Crystal record: Ba5Nb4MnO15 (R-3m)

The starting structure is that of LiBa5Nb4O15 (R-3m), with Li replaced by Mn.

VASP relaxed the atoms and the lattice in PBE+U, with PBE PAW potentials (O, Mn_pv, Nb_pv, Ba_sv_GW), a 520 eV cutoff, Gaussian smearing of 0.05 eV, U = 3.9 eV on Mn d and 4×4×4 k-points along the computed cell's own vectors. r2SCAN was run once at that geometry, with no U, from the same starting spins. The spins are collinear and spin–orbit coupling is left out, so no moment has an orbital part. An atom's moment is the part within a sphere round it, so the atoms' moments needn't add up to the cell's. In a test, such moments on V to Ni lay typically 0.2 to 0.4 μB from measured ordered moments.

Computing times, on virtual CPUs of a shared Intel Xeon server
Method | k-points | Work | Runs | Total CPU time
PBE+U (VASP) | 4×4×4 | 1 cell of 25 atoms, relaxed | 3 | 5.3 h
r2SCAN (VASP) | 4×4×4 | 1 cell of 25 atoms, fixed geometry | 1 | 75 min
A total includes any relaxation, mostly from another method's geometry, and further runs for band edges, spin states, other properties or references, whose cells and meshes can differ.

In a metal, r2SCAN tends to overstate moments. The PBE+U formation energy is against the pure elements, each relaxed by the same method but with no U on Mn. It includes the fitted corrections of Wang et al. (2021) that the Materials Project uses: −0.687 eV for each O and −1.668 eV for each Mn. In a test on known compounds, such values lay typically 0.05 eV per atom from measured enthalpies, and over 0.18 in one case of ten. It doesn't show whether the crystal is stable against other compounds.

The crystal is trigonal (R-3m). Its 25-atom cell in extended XYZ format, in Å:
25
Lattice="2.9408 5.0937 0 -2.9408 5.0937 0 0 -3.3958 12.0188" pbc="T T T"
O 0 1.758 1.301
O 1.419 4.215 1.301
O -1.419 4.215 1.301
O -1.419 2.577 10.718
O 0 5.034 10.718
O 1.419 2.577 10.718
O 1.471 2.546 3.658
O 0 5.094 3.658
O -1.471 2.546 3.658
O -1.471 4.245 8.361
O 1.471 4.245 8.361
O 0 1.697 8.361
O 0 -1.698 6.009
O 1.47 0.849 6.009
O -1.47 0.849 6.009
Mn 0 0 0
Nb 0 3.396 2.389
Nb 0 3.396 9.629
Nb 0 6.792 4.838
Nb 0 0 7.181
Ba 0 6.792 1.159
Ba 0 0 10.86
Ba 0 0 3.532
Ba 0 6.792 8.486
Ba 0 3.396 6.009

Spin moments in μB, in the same order of atoms:
PBE+U: 0.02 0.02 0.02 0.02 0.02 0.02 0.00 0.00 0.00 0.00 0.00 0.00 0.00 0.00 0.00 4.58 0.06 0.06 0.15 0.15 0.00 0.00 0.00 0.00 0.00
r2SCAN: 0.03 0.03 0.03 0.03 0.03 0.03 0.00 0.00 0.00 0.00 0.00 0.00 −0.01 −0.01 −0.01 4.48 0.08 0.08 0.22 0.22 0.00 0.00 0.00 0.00 0.00

Net spin moment of the 25-atom cell: PBE+U gives 5.46 μB, r2SCAN gives 5.50 μB
Formation energy: PBE+U gives −3.177 eV/atom
Volume: PBE+U gives 14.40 Å³ per atom

In PBE+U the state given has parallel spins, and no gap or one of under 0.1 eV. Its spins started with sizes of 5 μB on Mn and 0.6 μB on Nb. The crystal was relaxed from a start with parallel spins. No other order was tried, so the true one is left open. The relaxation kept the symmetry of the atoms and their starting spins. Any distortions of under 0.02 Å were then averaged out.